Relaxed structures: RbNaMg2P2

In RbNaMg2P2, one Rb atom in 8 was replaced by Sr, Cs or Ba. All runs used one cell of 48 atoms, in which the atoms and the lattice relaxed.

RbNaMg2P2 (P4mm), relaxed in PBEsol:
{"group": "P4mm", "cell": {"a": 4.359, "c": 7.741}, "sites": [["Mg", "2c", 0, 0.5, 0.6244], ["Na", "1b", 0.5, 0.5, 0.3109], ["P", "1a", 0, 0, 0.433], ["P", "1b", 0.5, 0.5, 0.8055], ["Rb", "1a", 0, 0, 0.9985]]}

RbNaMg2P2 (P4mm), relaxed in r2SCAN+D3(BJ)-ATM:
{"group": "P4mm", "cell": {"a": 4.354, "c": 7.77}, "sites": [["Mg", "2c", 0, 0.5, 0.6236], ["Na", "1b", 0.5, 0.5, 0.3132], ["P", "1a", 0, 0, 0.4341], ["P", "1b", 0.5, 0.5, 0.8017], ["Rb", "1a", 0, 0, 0.0004]]}

Sr substituting for Rb in RbNaMg2P2 (P4mm), 1 in 8, spin-polarized, relaxed in r2SCAN:
{"group": "I4mm", "cell": {"a": 12.391, "c": 15.395}, "sites": [["Mg", "8c", 0.1249, 0.1249, 0.3068], ["Mg", "8c", 0.1256, 0.1256, 0.8125], ["Mg", "16e", 0.1256, 0.3739, 0.8136], ["Na", "8d", 0, 0.2494, 0.6548], ["Na", "8d", 0, 0.2523, 0.1498], ["P", "2a", 0, 0, 0.2029], ["P", "2a", 0, 0, 0.7216], ["P", "4b", 0, 0.5, 0.2219], ["P", "8c", 0.2478, 0.2478, 0.7184], ["P", "8d", 0, 0.2444, 0.9089], ["P", "8d", 0, 0.2473, 0.4001], ["Rb", "2a", 0, 0, 0.5018], ["Rb", "4b", 0, 0.5, 0.0023], ["Rb", "8c", 0.2468, 0.2468, 0.5021], ["Sr", "2a", 0, 0, 0.9886]]}

Sr substituting for Rb in RbNaMg2P2 (P4mm), 1 in 8, spin-polarized, relaxed in PBEsol:
{"group": "I4mm", "cell": {"a": 12.352, "c": 15.08}, "sites": [["Mg", "8c", 0.1247, 0.1247, 0.3076], ["Mg", "8c", 0.1256, 0.1256, 0.8135], ["Mg", "16e", 0.1256, 0.3739, 0.8145], ["Na", "8d", 0, 0.2494, 0.6497], ["Na", "8d", 0, 0.2522, 0.1449], ["P", "2a", 0, 0, 0.202], ["P", "2a", 0, 0, 0.7206], ["P", "4b", 0, 0.5, 0.221], ["P", "8c", 0.2479, 0.2479, 0.7176], ["P", "8d", 0, 0.244, 0.9135], ["P", "8d", 0, 0.2474, 0.4047], ["Rb", "2a", 0, 0, 0.5015], ["Rb", "4b", 0, 0.5, 0.0017], ["Rb", "8c", 0.2472, 0.2472, 0.5013], ["Sr", "2a", 0, 0, 0.9892]]}

Sr substituting for Rb in RbNaMg2P2 (P4mm), 1 in 8, spin-polarized, relaxed in r2SCAN+D3(BJ)-ATM:
{"group": "I4mm", "cell": {"a": 12.338, "c": 15.136}, "sites": [["Mg", "8c", 0.1248, 0.1248, 0.3072], ["Mg", "8c", 0.1257, 0.1257, 0.8131], ["Mg", "16e", 0.1256, 0.3739, 0.8141], ["Na", "8d", 0, 0.2495, 0.651], ["Na", "8d", 0, 0.2526, 0.1462], ["P", "2a", 0, 0, 0.2027], ["P", "2a", 0, 0, 0.7217], ["P", "4b", 0, 0.5, 0.2216], ["P", "8c", 0.2479, 0.2479, 0.7182], ["P", "8d", 0, 0.2445, 0.9116], ["P", "8d", 0, 0.2474, 0.4027], ["Rb", "2a", 0, 0, 0.5026], ["Rb", "4b", 0, 0.5, 0.0025], ["Rb", "8c", 0.2469, 0.2469, 0.5023], ["Sr", "2a", 0, 0, 0.9899]]}

Cs substituting for Rb in RbNaMg2P2 (P4mm), 1 in 8, relaxed in r2SCAN:
{"group": "I4mm", "cell": {"a": 12.37, "c": 16.006}, "sites": [["Cs", "2a", 0, 0, 0.0035], ["Mg", "8c", 0.125, 0.125, 0.3132], ["Mg", "8c", 0.1252, 0.1252, 0.8092], ["Mg", "16e", 0.1247, 0.3751, 0.3105], ["Na", "8d", 0, 0.2495, 0.1647], ["Na", "8d", 0, 0.2517, 0.6615], ["P", "2a", 0, 0, 0.2228], ["P", "2a", 0, 0, 0.7162], ["P", "4b", 0, 0.5, 0.2166], ["P", "8c", 0.2488, 0.2488, 0.2172], ["P", "8d", 0, 0.2505, 0.8948], ["P", "8d", 0, 0.2512, 0.398], ["Rb", "2a", 0, 0, 0.4992], ["Rb", "4b", 0, 0.5, 0.4987], ["Rb", "8c", 0.2492, 0.2492, 0.9987]]}

Cs substituting for Rb in RbNaMg2P2 (P4mm), 1 in 8, relaxed in PBEsol:
{"group": "I4mm", "cell": {"a": 12.324, "c": 15.674}, "sites": [["Cs", "2a", 0, 0, 0.0023], ["Mg", "8c", 0.1251, 0.1251, 0.3139], ["Mg", "8c", 0.1252, 0.1252, 0.8102], ["Mg", "16e", 0.1246, 0.3751, 0.3113], ["Na", "8d", 0, 0.2497, 0.1599], ["Na", "8d", 0, 0.2516, 0.6568], ["P", "2a", 0, 0, 0.2213], ["P", "2a", 0, 0, 0.7155], ["P", "4b", 0, 0.5, 0.2156], ["P", "8c", 0.2489, 0.2489, 0.2163], ["P", "8d", 0, 0.2505, 0.8993], ["P", "8d", 0, 0.2511, 0.4022], ["Rb", "2a", 0, 0, 0.4991], ["Rb", "4b", 0, 0.5, 0.4986], ["Rb", "8c", 0.2493, 0.2493, 0.9987]]}

Cs substituting for Rb in RbNaMg2P2 (P4mm), 1 in 8, relaxed in r2SCAN+D3(BJ)-ATM:
{"group": "I4mm", "cell": {"a": 12.308, "c": 15.762}, "sites": [["Cs", "2a", 0, 0, 0.0043], ["Mg", "8c", 0.1251, 0.1251, 0.3138], ["Mg", "8c", 0.1252, 0.1252, 0.8094], ["Mg", "16e", 0.1246, 0.3751, 0.3108], ["Na", "8d", 0, 0.2496, 0.1618], ["Na", "8d", 0, 0.2518, 0.6581], ["P", "2a", 0, 0, 0.2228], ["P", "2a", 0, 0, 0.7156], ["P", "4b", 0, 0.5, 0.2161], ["P", "8c", 0.2487, 0.2487, 0.2167], ["P", "8d", 0, 0.2505, 0.8968], ["P", "8d", 0, 0.2513, 0.4003], ["Rb", "2a", 0, 0, 0.4999], ["Rb", "4b", 0, 0.5, 0.4994], ["Rb", "8c", 0.249, 0.249, 0.9995]]}

Ba substituting for Rb in RbNaMg2P2 (P4mm), 1 in 8, spin-polarized, relaxed in r2SCAN:
{"group": "I4mm", "cell": {"a": 12.369, "c": 15.717}, "sites": [["Ba", "2a", 0, 0, 0.9919], ["Mg", "8c", 0.1249, 0.1249, 0.3096], ["Mg", "8c", 0.1257, 0.1257, 0.8091], ["Mg", "16e", 0.1254, 0.3742, 0.8128], ["Na", "8d", 0, 0.2523, 0.6575], ["Na", "8d", 0, 0.2527, 0.1576], ["P", "2a", 0, 0, 0.2118], ["P", "2a", 0, 0, 0.7181], ["P", "4b", 0, 0.5, 0.2206], ["P", "8c", 0.2493, 0.2493, 0.7179], ["P", "8d", 0, 0.2458, 0.9023], ["P", "8d", 0, 0.249, 0.3992], ["Rb", "2a", 0, 0, 0.501], ["Rb", "4b", 0, 0.5, 0.0011], ["Rb", "8c", 0.2481, 0.2481, 0.5013]]}

Ba substituting for Rb in RbNaMg2P2 (P4mm), 1 in 8, spin-polarized, relaxed in PBEsol:
{"group": "I4mm", "cell": {"a": 12.333, "c": 15.356}, "sites": [["Ba", "2a", 0, 0, 0.9923], ["Mg", "8c", 0.1248, 0.1248, 0.31], ["Mg", "8c", 0.1256, 0.1256, 0.8105], ["Mg", "16e", 0.1252, 0.3742, 0.8136], ["Na", "8d", 0, 0.2514, 0.6521], ["Na", "8d", 0, 0.2534, 0.1521], ["P", "2a", 0, 0, 0.2097], ["P", "2a", 0, 0, 0.7177], ["P", "4b", 0, 0.5, 0.2196], ["P", "8c", 0.2492, 0.2492, 0.717], ["P", "8d", 0, 0.2456, 0.9077], ["P", "8d", 0, 0.2489, 0.4037], ["Rb", "2a", 0, 0, 0.5006], ["Rb", "4b", 0, 0.5, 0.0009], ["Rb", "8c", 0.2481, 0.2481, 0.5008]]}

Ba substituting for Rb in RbNaMg2P2 (P4mm), 1 in 8, spin-polarized, relaxed in r2SCAN+D3(BJ)-ATM:
{"group": "I4mm", "cell": {"a": 12.314, "c": 15.466}, "sites": [["Ba", "2a", 0, 0, 0.9935], ["Mg", "8c", 0.1249, 0.1249, 0.31], ["Mg", "8c", 0.1257, 0.1257, 0.8095], ["Mg", "16e", 0.1253, 0.3742, 0.8131], ["Na", "8d", 0, 0.2521, 0.6539], ["Na", "8d", 0, 0.2533, 0.1546], ["P", "2a", 0, 0, 0.2114], ["P", "2a", 0, 0, 0.7178], ["P", "4b", 0, 0.5, 0.22], ["P", "8c", 0.2494, 0.2494, 0.7175], ["P", "8d", 0, 0.246, 0.9046], ["P", "8d", 0, 0.2491, 0.4016], ["Rb", "2a", 0, 0, 0.5016], ["Rb", "4b", 0, 0.5, 0.0017], ["Rb", "8c", 0.2483, 0.2483, 0.5017]]}
